SnCSi (Imm2)

SnCSi was built from SnGeSi (Imm2; itself made from Ge by substitution) by replacing Ge by C.

Structure relaxed by r2SCAN in our DFT code. Relaxed separately: the machine-learned potential SevenNet-l3i5.

Computing times, on virtual CPUs of a shared AMD EPYC server
Method | k-points | One run
r2SCAN (our DFT code) | 10×10×10 | 84 s on 1 CPU
OFR2 (VASP) | 10×10×10 | not given
r2SCAN+SOC (our DFT code) | 10×10×10 | 96 s on 2 CPUs
HSE12s (our DFT code) | 10×10×10 | 60 s on 8 CPUs
HSE06 (VASP) | 6×6×6 | not given
SevenNet-l3i5 | n/a | under 1 s on 1 CPU
One run is the wall time to compute the 6-atom cell from scratch, at fixed geometry with those k-points, plus any analysis of its bands, orbitals and charges, which differs between methods.

The formation energy's elemental references include diamond-cubic C. The density of states is a broadened average over interpolated bands, and can be 20% or more from the value at the Fermi level itself.

{"space_group": "Imm2 (No. 44)", "abc_angstrom": [3.516, 3.694, 15.829], "angles": [90, 90, 90], "sites": [["Si", "2b", 0.5, 0, 0.2687], ["Si", "2a", 0, 0, 0.6822], ["C", "2a", 0, 0, 0.9911], ["C", "2a", 0, 0, 0.3305], ["Sn", "2b", 0, 0.5, 0.4096], ["Sn", "2b", 0, 0.5, 0.0679]]}

Property | Method and value
Formation energy (eV/atom) | r2SCAN gives 0.580, SevenNet-l3i5 gives 0.537
Volume per atom (Å³) | r2SCAN gives 17.13, SevenNet-l3i5 gives 17.25
Bulk modulus (GPa) | SevenNet-l3i5 gives 104
Density of states at E_F (states/eV per atom) | r2SCAN gives 0.19
Highest phonon at Γ (cm⁻¹) | r2SCAN gives 614, SevenNet-l3i5 gives 607

It has no band gap in r2SCAN. It has none in HSE12s either.

At 0 K, r2SCAN finds no imaginary vibration at the zone centre. In r2SCAN it is unstable against its elements.